Relaxed structures: Y3Cu2Zn4

Films of Y3Cu2Zn4 were cut with (001) or (110) faces. Each has the bulk's composition, and bare surfaces. Indices refer to the conventional cell of the ordered crystal (C2/m). The in-plane lattice was held at the bulk's, and all atoms relaxed.

Y3Cu2Zn4 (C2/m), relaxed in PBEsol:
{"group": "C2/m", "cell": {"a": 10.276, "b": 4.322, "c": 8.241, "beta": 113.26}, "sites": [["Cu", "4i", 0.0971, 0.5, 0.2662], ["Y", "2a", 0, 0, 0], ["Y", "4i", 0.176, 0.5, 0.6537], ["Zn", "4i", 0.0386, 0, 0.3733], ["Zn", "4i", 0.2221, 0.5, 0.0583]]}

The (001) surface of Y3Cu2Zn4 (C2/m), 7.6 Å film, relaxed in r2SCAN:
9
Lattice="4.3165 0 0 -2.1583 5.2144 0 0 0 18.6552" pbc="T T F"
Zn 0 2.7 6.445
Y 2.158 0.581 6.768
Cu 2.158 3.641 7.169
Zn 0 0.269 8.834
Y 0 3.301 9.328
Zn 2.158 1.119 9.822
Cu 2.158 2.962 11.486
Y 0 0.807 11.887
Zn 0 3.902 12.21

The (001) surface of Y3Cu2Zn4 (C2/m), 7.6 Å film, relaxed in PBEsol:
9
Lattice="4.3218 0 0 -2.1609 5.138 0 0 0 18.6552" pbc="T T F"
Zn 0 2.495 6.539
Y 2.161 0.44 6.816
Cu 2.161 3.466 7.257
Zn 0 0.253 8.852
Y 0 3.253 9.328
Zn 2.161 1.115 9.803
Cu 2.161 3.04 11.398
Y 0 0.928 11.839
Zn 0 4.011 12.116

The (110) surface of Y3Cu2Zn4 (C2/m), 7.9 Å film, relaxed in r2SCAN:
18
Lattice="5.6434 -0.0963 0 -2.7399 7.8968 0 0 0 20.0941" pbc="T T F"
Cu 2.67 5.738 7.039
Y 1.489 3.061 7.208
Zn -1.316 7.615 7.231
Zn 4.27 3.796 7.747
Y 4.162 0.673 7.929
Zn 0.334 5.754 8.042
Zn 1.346 1.032 9.338
Y 3.177 5.964 9.671
Cu 3.076 2.778 9.811
Cu 0.349 7.021 10.283
Y 0.249 3.834 10.423
Zn 4.819 0.869 10.756
Zn 3.091 4.044 12.052
Y 2.003 1.229 12.165
Zn -0.845 6.002 12.347
Zn 4.741 2.183 12.863
Y 1.937 6.738 12.886
Cu 0.755 4.06 13.055

The (110) surface of Y3Cu2Zn4 (C2/m), 7.9 Å film, relaxed in PBEsol:
18
Lattice="5.5739 -0.0001 0 -2.5753 7.6755 0 0 0 20.0941" pbc="T T F"
Cu 2.664 5.676 7.031
Y 1.465 3.003 7.218
Zn -1.224 7.439 7.192
Zn 4.234 3.78 7.745
Y 4.082 0.728 7.915
Zn 0.39 5.636 8.07
Zn 1.349 1.024 9.356
Y 3.237 5.887 9.652
Cu 3.073 2.772 9.805
Cu 0.474 6.866 10.289
Y 0.311 3.751 10.442
Zn 4.774 0.938 10.738
Zn 3.157 4.001 12.024
Y 2.041 1.234 12.179
Zn -0.686 5.858 12.349
Zn 4.772 2.199 12.902
Y 2.082 6.635 12.876
Cu 0.883 3.962 13.063
